Relaxed structures: MgScIrNi

Films of MgScIrNi with (110) faces were cut to different thicknesses. Each has the bulk's composition, and bare surfaces. The in-plane lattice was held at the bulk's, and all atoms relaxed.

The (110) surface of MgScIrNi (F-43m), 4.4 Å film, relaxed in r2SCAN:
8
Lattice="6.2429 0 0 0 4.4144 0 0 0 15.1961" pbc="T T F"
Mg 0.001 2.207 6.314
Sc 3.074 2.207 6.335
Ir 1.433 0 6.806
Ni 4.856 0 6.805
Ni 1.734 2.207 8.391
Ir 4.554 2.207 8.39
Mg 3.123 0 8.883
Sc 6.196 0 8.861

The (110) surface of MgScIrNi (F-43m), 4.4 Å film, relaxed in PBEsol:
8
Lattice="6.2111 0 0 0 4.3919 0 0 0 15.1961" pbc="T T F"
Mg 0.001 2.196 6.286
Sc 3.062 2.196 6.337
Ir 1.437 0 6.817
Ni 4.818 0 6.824
Ni 1.712 2.196 8.372
Ir 4.542 2.196 8.379
Mg 3.106 0 8.91
Sc 6.167 0 8.859

The (110) surface of MgScIrNi (F-43m), 4.4 Å film, relaxed in r2SCAN+rVV10:
8
Lattice="6.2224 0 0 0 4.3999 0 0 0 15.1961" pbc="T T F"
Mg 0.001 2.2 6.3
Sc 3.066 2.2 6.326
Ir 1.434 0 6.812
Ni 4.833 0 6.811
Ni 1.721 2.2 8.385
Ir 4.545 2.2 8.384
Mg 3.112 0 8.897
Sc 6.177 0 8.87

The (110) surface of MgScIrNi (F-43m), 6.6 Å film, relaxed in r2SCAN:
12
Lattice="6.2429 0 0 0 4.4144 0 0 0 17.3922" pbc="T T F"
Mg 6.236 2.207 6.346
Sc 3.083 2.207 6.481
Ir 1.529 0 6.594
Ni 4.734 0 6.715
Sc 0.049 0 8.696
Mg 3.1 0 8.696
Ni 1.611 2.207 8.696
Ir 4.655 2.207 8.696
Ni 4.734 0 10.677
Ir 1.529 0 10.798
Sc 3.083 2.207 10.911
Mg 6.236 2.207 11.046

The (110) surface of MgScIrNi (F-43m), 6.6 Å film, relaxed in PBEsol:
12
Lattice="6.2111 0 0 0 4.3919 0 0 0 17.3922" pbc="T T F"
Mg 6.2 2.196 6.337
Sc 3.067 2.196 6.498
Ir 1.525 0 6.602
Ni 4.708 0 6.733
Sc 0.052 0 8.696
Mg 3.084 0 8.696
Ni 1.601 2.196 8.696
Ir 4.636 2.196 8.696
Ni 4.708 0 10.659
Ir 1.525 0 10.79
Sc 3.067 2.196 10.894
Mg 6.2 2.196 11.055

The (110) surface of MgScIrNi (F-43m), 6.6 Å film, relaxed in r2SCAN+rVV10:
12
Lattice="6.2224 0 0 0 4.3999 0 0 0 17.3922" pbc="T T F"
Mg 6.214 2.2 6.339
Sc 3.075 2.2 6.479
Ir 1.525 0 6.601
Ni 4.717 0 6.72
Sc 0.048 0 8.696
Mg 3.091 0 8.696
Ni 1.604 2.2 8.696
Ir 4.641 2.2 8.696
Ni 4.717 0 10.672
Ir 1.525 0 10.792
Sc 3.075 2.2 10.913
Mg 6.214 2.2 11.053

The (110) surface of MgScIrNi (F-43m), 8.8 Å film, relaxed in r2SCAN:
16
Lattice="6.2429 0 0 0 4.4144 0 0 0 19.5883" pbc="T T F"
Mg 6.231 2.207 6.27
Sc 3.066 2.207 6.412
Ir 1.476 0 6.646
Ni 4.796 0 6.727
Ni 1.582 2.207 8.587
Ir 4.677 2.207 8.55
Mg 3.115 0 8.72
Sc 0.03 0 8.772
Sc 3.151 2.207 10.816
Mg 6.237 2.207 10.868
Ir 1.556 0 11.038
Ni 4.703 0 11.001
Ni 1.674 2.207 12.862
Ir 4.597 2.207 12.942
Sc 6.187 0 13.176
Mg 3.109 0 13.318

The (110) surface of MgScIrNi (F-43m), 8.8 Å film, relaxed in PBEsol:
16
Lattice="6.2111 0 0 0 4.3919 0 0 0 19.5883" pbc="T T F"
Mg 6.194 2.196 6.253
Sc 3.044 2.196 6.428
Ir 1.463 0 6.667
Ni 4.778 0 6.756
Ir 4.657 2.196 8.54
Ni 1.573 2.196 8.574
Mg 3.1 0 8.734
Sc 0.034 0 8.791
Sc 3.139 2.196 10.798
Mg 6.206 2.196 10.854
Ir 1.552 0 11.048
Ni 4.679 0 11.014
Ni 1.673 2.196 12.833
Ir 4.569 2.196 12.921
Sc 6.15 0 13.161
Mg 3.089 0 13.335

The (110) surface of MgScIrNi (F-43m), 8.8 Å film, relaxed in r2SCAN+rVV10:
16
Lattice="6.2224 0 0 0 4.3999 0 0 0 19.5883" pbc="T T F"
Mg 6.208 2.2 6.263
Sc 3.057 2.2 6.412
Ir 1.47 0 6.657
Ni 4.779 0 6.736
Ni 1.575 2.2 8.588
Ir 4.664 2.2 8.553
Mg 3.106 0 8.724
Sc 0.03 0 8.78
Sc 3.141 2.2 10.808
Mg 6.217 2.2 10.864
Ir 1.553 0 11.036
Ni 4.686 0 11
Ni 1.668 2.2 12.852
Ir 4.581 2.2 12.932
Sc 6.168 0 13.176
Mg 3.097 0 13.325

The (110) surface of MgScIrNi (F-43m), 11.0 Å film, relaxed in r2SCAN:
20
Lattice="6.2429 0 0 0 4.4144 0 0 0 21.7844" pbc="T T F"
Mg 6.229 2.207 6.3
Sc 3.07 2.207 6.435
Ir 1.495 0 6.617
Ni 4.762 0 6.701
Ni 1.596 2.207 8.65
Ir 4.67 2.207 8.607
Sc 0.019 0 8.71
Mg 3.119 0 8.69
Ir 1.581 0 10.892
Ni 4.67 0 10.892
Sc 3.142 2.207 10.892
Mg 6.24 2.207 10.892
Sc 0.019 0 13.074
Mg 3.119 0 13.094
Ni 1.596 2.207 13.135
Ir 4.67 2.207 13.177
Ni 4.762 0 15.083
Ir 1.495 0 15.168
Sc 3.07 2.207 15.349
Mg 6.229 2.207 15.484

The (110) surface of MgScIrNi (F-43m), 11.0 Å film, relaxed in PBEsol:
20
Lattice="6.2111 0 0 0 4.3919 0 0 0 21.7844" pbc="T T F"
Mg 6.194 2.196 6.301
Sc 3.052 2.196 6.459
Ir 1.491 0 6.641
Ni 4.733 0 6.733
Ir 4.647 2.196 8.611
Sc 0.021 0 8.723
Mg 3.103 0 8.71
Ni 1.588 2.196 8.652
Ir 1.572 0 10.892
Ni 4.65 0 10.892
Sc 3.127 2.196 10.892
Mg 6.207 2.196 10.892
Sc 0.021 0 13.061
Mg 3.103 0 13.075
Ni 1.588 2.196 13.133
Ir 4.647 2.196 13.174
Ir 1.491 0 15.143
Ni 4.733 0 15.051
Sc 3.052 2.196 15.326
Mg 6.194 2.196 15.484

The (110) surface of MgScIrNi (F-43m), 11.0 Å film, relaxed in r2SCAN+rVV10:
20
Lattice="6.2224 0 0 0 4.3999 0 0 0 21.7844" pbc="T T F"
Mg 6.207 2.2 6.299
Sc 3.063 2.2 6.437
Ir 1.492 0 6.63
Ni 4.743 0 6.713
Ir 4.655 2.2 8.614
Sc 0.018 0 8.718
Mg 3.109 0 8.698
Ni 1.59 2.2 8.655
Ir 1.576 0 10.892
Ni 4.655 0 10.892
Sc 3.132 2.2 10.892
Mg 6.219 2.2 10.892
Sc 0.018 0 13.066
Mg 3.109 0 13.086
Ni 1.59 2.2 13.129
Ir 4.655 2.2 13.171
Ni 4.743 0 15.071
Ir 1.492 0 15.154
Sc 3.063 2.2 15.348
Mg 6.207 2.2 15.485
